Ba3GeSe4 (Pm-3m)

This crystal was derived from Ba3SnS4 (Pm-3m) by replacing Sn by Ge, then replacing S by Se.

VASP relaxed the cell in PBEsol, with PBE PAW potentials (Ge_d, Se, Ba_sv), a 520 eV cutoff, Gaussian smearing of 0.02 eV. That geometry also served for the hybrid HSE06@PBE (GPAW) and r2SCAN (VASP). A copy was also relaxed with the machine-learned potential MACE-MPA-0.

Computing times, on virtual CPUs of a shared server
Method | k-points | One run
PBEsol (VASP) | 4×4×4 | not given
r2SCAN (VASP) | 4×4×4 | not given
HSE06@PBE (GPAW) | 2×2×2 | 85 s on 4 CPUs
MACE-MPA-0 | n/a | under 1 s on 1 CPU
One run is the wall time to compute the 8-atom cell from scratch, at fixed geometry with those k-points, plus any analysis of its bands, orbitals and charges, which differs between methods.

A machine-learned potential finds that this structure, once disturbed, distorts and gains at least 133 meV per atom. A review of the runs doubts the band gap from HSE06@PBE (GPAW), as the k-mesh, or the interpolation on it, may be too coarse.

The crystal is cubic (Pm-3m). Its primitive cell in POSCAR format:
Ba3GeSe4
1.0
6.4075 0 0
0 6.4075 0
0 0 6.4075
Se Ge Ba
4 1 3
Direct
0 0 0
0.5 0.5 0
0.5 0 0.5
0 0.5 0.5
0.5 0.5 0.5
0 0 0.5
0 0.5 0
0.5 0 0

Ba has 6 Se at 3.20 Å; Ge has 6 Se at 3.20 Å.

Band gap (eV): PBEsol gives 0.85, HSE06@PBE gives 1.51, r2SCAN gives 1.11
Formation energy (eV/atom): PBEsol gives −1.431, MACE-MPA-0 gives −1.464
Volume per atom (Å³): PBEsol gives 32.88, MACE-MPA-0 gives 34.18
Bulk modulus (GPa): PBEsol gives 43, MACE-MPA-0 gives 43
Harmonic-mean electron mass (m_e): PBEsol gives 0.180
Harmonic-mean hole mass (m_e): PBEsol gives 0.45

In PBEsol the gap is indirect; the valence edge is mainly Se p; the conduction edge is mainly Ge p. With 5×5×5 k-points in place of 4×4×4, PBEsol gives a band gap of 0.92 eV.

At 0 K, PBEsol finds it unstable, with imaginary vibration at the zone centre (down to 155i cm⁻¹).